Tetragonal Ba2AsVO6 from first principles

This crystal was modelled from Ba2SbVO6 (Amm2; itself made from BaTiO3 by substitution) by replacing Sb by As.

Method
The DFT code relaxed the cell in PBE, with the DFT code's soft PAW datasets, plane waves to 420 eV, Gaussian smearing of 0.1 eV. That geometry also served for the hybrid HSE06. A copy was also relaxed with the machine-learned potential PET-OMat-S.

Computing times, on virtual CPUs of a shared Intel Xeon (Granite Rapids) server
Method | k-points | One run
PBE | 4×8×8 | 61 s on 1 CPU
r2SCAN | 4×8×8 | 3.1 min on 1 CPU
HSE06 | 2×5×5 | 5.8 min on 2 CPUs
PET-OMat-S | n/a | under 1 s on 1 CPU
One run is the wall time to compute the 10-atom cell from scratch, at fixed geometry with those k-points, plus any analysis of its bands, orbitals and charges, which differs between methods.

A machine-learned potential finds that this structure, once disturbed, distorts and gains at least 60 meV per atom. The density of states is a broadened average over interpolated bands, and can be 20% or more from the value at the Fermi level itself. The orbitals' densities at the program's own Fermi level add up to more than the PBE density of states. Two such values in three are over 10% too low, and some by half. The spins were started parallel, and another order may lie lower.

Properties
Property | Method and value
Formation energy (eV/atom) | PBE gives −2.230
Spin moment per atom (μB) | PBE gives 0.02, HSE06 gives 0.08
Volume per atom (Å³) | PBE gives 13.29, PET-OMat-S gives 13.37
Bulk modulus (GPa) | PET-OMat-S gives 129
Density of states at E_F (states/eV per atom) | PBE gives 0.19

It has no band gap in PBE, and the states at the Fermi level are mainly V d and O p.

Stability
At 0 K, PET-OMat-S finds it unstable, with imaginary vibration at the zone centre (down to 293i cm⁻¹).

Structure
The crystal is tetragonal (P4/mmm). Its primitive cell in extended XYZ format, in Å:
10
Lattice="8.1577 0 0 0 2.8536 2.8536 0 -2.8536 2.8536" pbc="T T T"
O 0 1.427 4.257
O 0 -1.427 4.257
O 5.931 0 2.831
O 4.079 1.427 4.257
O 4.079 -1.427 4.257
O 2.227 0 2.831
V 4.079 0 2.831
As 0 0 2.831
Ba 6.084 0 5.684
Ba 2.073 0 5.684